Relaxed structures: Al2PAs

Biaxial strain was applied to Al2PAs in the (0001) plane. Positive strain is tensile. Indices refer to the conventional cell of the ordered crystal (R3m). On the cubic axes of the simpler crystal in which P and As aren't told apart, (0001) is of the type {111}. The atoms and the rest of the lattice relaxed, so that the only stress is the imposed one.

Al2PAs (R3m), +4.5% biaxial strain in the (0001) plane, relaxed in PBEsol (VASP):
{"group": "R3m", "cell": {"a": 4.119, "c": 18.877}, "sites": [["Al", "3a", 0, 0, 0.504], ["Al", "3a", 0, 0, 0.9991], ["As", "3a", 0, 0, 0.3736], ["P", "3a", 0, 0, 0.8733]]}

Al2PAs (R3m), +4.5% biaxial strain in the (0001) plane, other dimensions held, relaxed in PBEsol (VASP):
{"group": "R3m", "cell": {"a": 4.119, "c": 19.316}, "sites": [["Al", "3a", 0, 0, 0.5033], ["Al", "3a", 0, 0, 0.9984], ["As", "3a", 0, 0, 0.3742], ["P", "3a", 0, 0, 0.8741]]}
